Crystal record: BiAlSe3 (R3m)

This crystal was modelled from BiInSe3 (R3m) by replacing In by Al.

How was it computed?
Our DFT code relaxed the cell in r2SCAN+D3(BJ), with our DFT code's soft PAW datasets, plane waves to 500 eV, Gaussian smearing of 0.02 eV. A copy was also relaxed with the hybrid HSE06+D3(BJ) (our DFT code) and rVV10 (our DFT code).

Computing times, on virtual CPUs of a shared AMD EPYC server
Method | k-points | One run
r2SCAN+D3(BJ) (our DFT code) | 7×7×7 | 37 s on 1 CPU
r2SCAN+D3(BJ) (VASP) | 7×7×7 | not given
rVV10 (our DFT code) | 7×7×7 | 29 s on 1 CPU
TASK (VASP) | 7×7×7 | not given
r2SCAN+rVV10 (VASP) | 7×7×7 | not given
r2SCANh (our DFT code) | 4×4×4 | 66 s on 1 CPU
HSE06+D3(BJ) (our DFT code) | 4×4×4 | 65 s on 1 CPU
One run is the wall time to compute the 5-atom cell from scratch, at fixed geometry with those k-points, plus any analysis of its bands, orbitals and charges, which differs between methods. Semilocal runs correct the energies, forces and stresses of HSE06+D3(BJ) (our DFT code) for a coarse k-mesh, and a single run's time leaves them out.

Spin-orbit coupling is left out of the properties listed below, though the crystal holds Bi. HSE06+D3(BJ) (our DFT code): In tests on layered crystals, this functional made a layer's own lattice about 1% too small, and put the layers about 3% too close. The HSE06+D3(BJ) k-mesh is coarse, which can put its gap about 0.05 eV off.

Where are the atoms?
The crystal is trigonal (R3m). Its primitive cell in POSCAR format:
BiAlSe3
1.0
-3.8637 0 0
1.9319 -3.3461 0
1.9319 1.1154 9.6087
Se Al Bi
3 1 1
Direct
0.2157 0.6078 0.8235
0.8138 0.4069 0.2208
0.339 0.1695 0.5084
0.5903 0.7952 0.3855
0.998 0.999 0.997

What does the calculation predict?
Property | r2SCAN+D3(BJ) | HSE06+D3(BJ) | rVV10
Band gap (eV) | 0.95 | 0.83 | 0.59
Formation energy (eV/atom) | −0.632 | −0.635 | −0.521
Volume per atom (Å³) | 24.85 | 23.45 | 25.87
Bulk modulus (GPa) | n/a | n/a | 37
Harmonic-mean electron mass (m_e) | 0.306 | 0.259 | 0.269
Harmonic-mean hole mass (m_e) | 0.49 | 0.31 | 0.34

In r2SCAN+D3(BJ) the gap is indirect; the valence edge is mainly Se p; the conduction edge is mainly Se p, Bi p and Al s. TASK in the program VASP disagrees on the band gap, giving 1.57 eV. The hybrid r2SCANh in our DFT code disagrees on the band gap, giving 1.33 eV. The cohesive energies that follow leave out zero-point motion and spin-orbit coupling. Auxiliary-field quantum Monte Carlo (AFQMC, in our DFT code with VASP) gives a cohesive energy of 3.47 ± 0.07 eV/atom at the r2SCAN+D3(BJ) geometry, while PBEsol gives 3.69, r2SCAN gives 3.31, Hartree-Fock gives 1.40 and the RPA on Hartree-Fock's orbitals gives 2.96.

What is known of its stability?
At 0 K, r2SCAN+D3(BJ) finds no imaginary vibration at the zone centre.